Relaxed structures: Mg2CdZn2Se5

Biaxial strain was applied to Mg2CdZn2Se5 in the (0001) plane. Positive strain is tensile. Indices refer to the conventional cell of the ordered crystal (R3m). The atoms and the rest of the lattice relaxed, so that the only stress is the imposed one.

Mg2CdZn2Se5 (R3m), relaxed in r2SCAN (our DFT code):
{"group": "R3m", "cell": {"a": 4.144, "c": 51.053}, "sites": [["Cd", "3a", 0, 0, 0.0012], ["Mg", "3a", 0, 0, 0.1976], ["Mg", "3a", 0, 0, 0.5989], ["Se", "3a", 0, 0, 0.1471], ["Se", "3a", 0, 0, 0.3549], ["Se", "3a", 0, 0, 0.5485], ["Se", "3a", 0, 0, 0.7507], ["Se", "3a", 0, 0, 0.9495], ["Zn", "3a", 0, 0, 0.4029], ["Zn", "3a", 0, 0, 0.7988]]}

Mg2CdZn2Se5 (R3m), relaxed in PBEsol+D3(BJ) (SIESTA):
{"group": "R3m", "cell": {"a": 4.115, "c": 50.592}, "sites": [["Cd", "3a", 0, 0, 0.0015], ["Mg", "3a", 0, 0, 0.1973], ["Mg", "3a", 0, 0, 0.5991], ["Se", "3a", 0, 0, 0.1467], ["Se", "3a", 0, 0, 0.3548], ["Se", "3a", 0, 0, 0.5485], ["Se", "3a", 0, 0, 0.7504], ["Se", "3a", 0, 0, 0.9499], ["Zn", "3a", 0, 0, 0.403], ["Zn", "3a", 0, 0, 0.7987]]}

Mg2CdZn2Se5 (R3m), +0.5% biaxial strain in the (0001) plane, relaxed in r2SCAN (our DFT code):
{"group": "R3m", "cell": {"a": 4.165, "c": 50.87}, "sites": [["Cd", "3a", 0, 0, 0.9986], ["Mg", "3a", 0, 0, 0.401], ["Mg", "3a", 0, 0, 0.8023], ["Se", "3a", 0, 0, 0.0506], ["Se", "3a", 0, 0, 0.2494], ["Se", "3a", 0, 0, 0.4516], ["Se", "3a", 0, 0, 0.6452], ["Se", "3a", 0, 0, 0.853], ["Zn", "3a", 0, 0, 0.2011], ["Zn", "3a", 0, 0, 0.597]]}

Mg2CdZn2Se5 (R3m), +0.5% biaxial strain in the (0001) plane, relaxed in PBEsol (our DFT code):
{"group": "R3m", "cell": {"a": 4.144, "c": 50.637}, "sites": [["Cd", "3a", 0, 0, 0.0016], ["Mg", "3a", 0, 0, 0.1974], ["Mg", "3a", 0, 0, 0.5992], ["Se", "3a", 0, 0, 0.1466], ["Se", "3a", 0, 0, 0.3548], ["Se", "3a", 0, 0, 0.5485], ["Se", "3a", 0, 0, 0.7504], ["Se", "3a", 0, 0, 0.9499], ["Zn", "3a", 0, 0, 0.4029], ["Zn", "3a", 0, 0, 0.7987]]}

Mg2CdZn2Se5 (R3m), +0.5% biaxial strain in the (0001) plane, relaxed in PBEsol+D3(BJ) (SIESTA):
{"group": "R3m", "cell": {"a": 4.136, "c": 50.367}, "sites": [["Cd", "3a", 0, 0, 0.9984], ["Mg", "3a", 0, 0, 0.4007], ["Mg", "3a", 0, 0, 0.8026], ["Se", "3a", 0, 0, 0.0502], ["Se", "3a", 0, 0, 0.2497], ["Se", "3a", 0, 0, 0.4516], ["Se", "3a", 0, 0, 0.6453], ["Se", "3a", 0, 0, 0.8534], ["Zn", "3a", 0, 0, 0.2012], ["Zn", "3a", 0, 0, 0.5969]]}

Mg2CdZn2Se5 (R3m), +1% biaxial strain in the (0001) plane, relaxed in r2SCAN (our DFT code):
{"group": "R3m", "cell": {"a": 4.186, "c": 50.688}, "sites": [["Cd", "3a", 0, 0, 0.9985], ["Mg", "3a", 0, 0, 0.4009], ["Mg", "3a", 0, 0, 0.8022], ["Se", "3a", 0, 0, 0.0507], ["Se", "3a", 0, 0, 0.2495], ["Se", "3a", 0, 0, 0.4517], ["Se", "3a", 0, 0, 0.6454], ["Se", "3a", 0, 0, 0.8531], ["Zn", "3a", 0, 0, 0.2011], ["Zn", "3a", 0, 0, 0.597]]}

Mg2CdZn2Se5 (R3m), +1% biaxial strain in the (0001) plane, relaxed in PBEsol (our DFT code):
{"group": "R3m", "cell": {"a": 4.165, "c": 50.445}, "sites": [["Cd", "3a", 0, 0, 0.9983], ["Mg", "3a", 0, 0, 0.4007], ["Mg", "3a", 0, 0, 0.8024], ["Se", "3a", 0, 0, 0.0502], ["Se", "3a", 0, 0, 0.2497], ["Se", "3a", 0, 0, 0.4516], ["Se", "3a", 0, 0, 0.6453], ["Se", "3a", 0, 0, 0.8535], ["Zn", "3a", 0, 0, 0.2012], ["Zn", "3a", 0, 0, 0.597]]}

Mg2CdZn2Se5 (R3m), +1% biaxial strain in the (0001) plane, relaxed in PBEsol+D3(BJ) (SIESTA):
{"group": "R3m", "cell": {"a": 4.157, "c": 50.14}, "sites": [["Cd", "3a", 0, 0, 0.0018], ["Mg", "3a", 0, 0, 0.1976], ["Mg", "3a", 0, 0, 0.5994], ["Se", "3a", 0, 0, 0.1464], ["Se", "3a", 0, 0, 0.3545], ["Se", "3a", 0, 0, 0.5483], ["Se", "3a", 0, 0, 0.7501], ["Se", "3a", 0, 0, 0.9497], ["Zn", "3a", 0, 0, 0.4032], ["Zn", "3a", 0, 0, 0.7989]]}

Mg2CdZn2Se5 (R3m), +1.5% biaxial strain in the (0001) plane, relaxed in r2SCAN (our DFT code):
{"group": "R3m", "cell": {"a": 4.206, "c": 50.507}, "sites": [["Cd", "3a", 0, 0, 0.0016], ["Mg", "3a", 0, 0, 0.1979], ["Mg", "3a", 0, 0, 0.5992], ["Se", "3a", 0, 0, 0.1469], ["Se", "3a", 0, 0, 0.3545], ["Se", "3a", 0, 0, 0.5482], ["Se", "3a", 0, 0, 0.7504], ["Se", "3a", 0, 0, 0.9492], ["Zn", "3a", 0, 0, 0.4031], ["Zn", "3a", 0, 0, 0.799]]}

Mg2CdZn2Se5 (R3m), +1.5% biaxial strain in the (0001) plane, relaxed in PBEsol (our DFT code):
{"group": "R3m", "cell": {"a": 4.185, "c": 50.255}, "sites": [["Cd", "3a", 0, 0, 0.0019], ["Mg", "3a", 0, 0, 0.1977], ["Mg", "3a", 0, 0, 0.5994], ["Se", "3a", 0, 0, 0.1464], ["Se", "3a", 0, 0, 0.3545], ["Se", "3a", 0, 0, 0.5483], ["Se", "3a", 0, 0, 0.7502], ["Se", "3a", 0, 0, 0.9497], ["Zn", "3a", 0, 0, 0.403], ["Zn", "3a", 0, 0, 0.7989]]}

Mg2CdZn2Se5 (R3m), +1.5% biaxial strain in the (0001) plane, relaxed in PBEsol+D3(BJ) (SIESTA):
{"group": "R3m", "cell": {"a": 4.177, "c": 49.909}, "sites": [["Cd", "3a", 0, 0, 0.002], ["Mg", "3a", 0, 0, 0.1977], ["Mg", "3a", 0, 0, 0.5995], ["Se", "3a", 0, 0, 0.1463], ["Se", "3a", 0, 0, 0.3544], ["Se", "3a", 0, 0, 0.5482], ["Se", "3a", 0, 0, 0.75], ["Se", "3a", 0, 0, 0.9496], ["Zn", "3a", 0, 0, 0.4034], ["Zn", "3a", 0, 0, 0.799]]}

Mg2CdZn2Se5 (R3m), +1.5% biaxial strain in the (0001) plane, other dimensions held, relaxed in r2SCAN (our DFT code):
{"group": "R3m", "cell": {"a": 4.206, "c": 51.055}, "sites": [["Cd", "3a", 0, 0, 0.0015], ["Mg", "3a", 0, 0, 0.1978], ["Mg", "3a", 0, 0, 0.5991], ["Se", "3a", 0, 0, 0.1469], ["Se", "3a", 0, 0, 0.3546], ["Se", "3a", 0, 0, 0.5484], ["Se", "3a", 0, 0, 0.7505], ["Se", "3a", 0, 0, 0.9494], ["Zn", "3a", 0, 0, 0.4029], ["Zn", "3a", 0, 0, 0.7988]]}

Mg2CdZn2Se5 (R3m), +1.5% biaxial strain in the (0001) plane, other dimensions held, relaxed in PBEsol (our DFT code):
{"group": "R3m", "cell": {"a": 4.185, "c": 50.831}, "sites": [["Cd", "3a", 0, 0, 0.0018], ["Mg", "3a", 0, 0, 0.1976], ["Mg", "3a", 0, 0, 0.5993], ["Se", "3a", 0, 0, 0.1465], ["Se", "3a", 0, 0, 0.3546], ["Se", "3a", 0, 0, 0.5484], ["Se", "3a", 0, 0, 0.7503], ["Se", "3a", 0, 0, 0.9499], ["Zn", "3a", 0, 0, 0.4029], ["Zn", "3a", 0, 0, 0.7986]]}

Mg2CdZn2Se5 (R3m), +1.5% biaxial strain in the (0001) plane, other dimensions held, relaxed in PBEsol+D3(BJ) (SIESTA):
{"group": "R3m", "cell": {"a": 4.177, "c": 50.592}, "sites": [["Cd", "3a", 0, 0, 0.0018], ["Mg", "3a", 0, 0, 0.1975], ["Mg", "3a", 0, 0, 0.5994], ["Se", "3a", 0, 0, 0.1465], ["Se", "3a", 0, 0, 0.3545], ["Se", "3a", 0, 0, 0.5484], ["Se", "3a", 0, 0, 0.7502], ["Se", "3a", 0, 0, 0.9499], ["Zn", "3a", 0, 0, 0.4031], ["Zn", "3a", 0, 0, 0.7988]]}
